Relaxed structures: InGaPAs

The amount of Se in InGaPAs was varied, by putting it in place of one As atom (site 3 of 3) in cells of 36 and 24 atoms. In each cell the atoms and the lattice relaxed.

Se substituting for As (site 3 of 3) in InGaPAs (Cm), 11.1% Se, relaxed in PBEsol (VASP):
36
Lattice="6.1192 2.8932 -6.1151 6.1192 -2.8932 6.1151 0 -11.5952 -0.0028" pbc="T T T"
Ga 6.119 -8.62 -6.08
In 6.119 -2.923 -5.957
P 6.119 -7.225 -4.155
P 6.119 -1.226 -4.093
Ga 4.073 0.027 -4.015
Ga 8.166 0.027 -4.015
As 4.077 -4.435 -2.175
As 8.161 -4.435 -2.175
In 6.119 -8.792 -2.133
In 6.119 -2.798 -2.086
In 2.107 -2.742 -2.058
In 10.131 -2.742 -2.058
P 4.084 -10.306 -2.022
P 8.155 -10.306 -2.022
Ga 4.088 -11.528 0.022
Ga 8.151 -11.528 0.022
As 2.057 -7.369 0.048
As 10.181 -7.369 0.048
As 6.119 -7.351 0.067
In 4.079 -5.75 0.083
In 8.16 -5.75 0.083
As 6.119 -1.344 0.124
As 2.037 -1.327 0.158
As 10.202 -1.327 0.158
Ga 6.119 -8.901 1.929
P 4.069 -10.134 1.952
P 8.17 -10.134 1.952
Ga 2.036 -8.835 1.996
Ga 10.203 -8.835 1.996
P 4.091 -4.128 2.026
P 8.147 -4.128 2.026
Ga 6.119 -2.85 2.091
Se 6.119 -7.327 3.941
In 4.08 -11.703 3.971
In 8.158 -11.703 3.971
P 6.119 -13.202 4.093

Se substituting for As (site 3 of 3) in InGaPAs (Cm), 16.7% Se, relaxed in PBEsol (VASP):
24
Lattice="2.0554 2.8871 -6.1142 8.1745 0.0445 0.0053 -2.0953 -8.7545 -6.1637" pbc="T T T"
P 4.073 -4.373 -10.314
P 8.136 -4.353 -10.314
Ga 2.012 -3.147 -10.323
Ga 6.096 -3.056 -10.268
In -0.042 -5.956 -8.291
In 4.037 -5.94 -8.295
Se 2.031 -1.564 -8.318
As 6.115 -1.556 -8.309
P 1.999 -7.453 -8.182
P 6.093 -7.421 -8.178
Ga 1.987 -8.664 -6.124
Ga 6.076 -8.636 -6.129
As -0.039 -4.495 -6.098
As 4.085 -4.484 -6.106
In 2.024 -2.935 -5.981
In 6.098 -2.844 -6.034
As 4.097 1.568 -5.97
As 8.192 1.59 -5.97
P 2.043 -1.23 -4.114
P 6.144 -1.218 -4.093
Ga 4.096 0.038 -4.017
Ga 8.172 0.073 -4.013
In 2.075 -2.746 -2.07
In 6.027 -2.73 -2.059
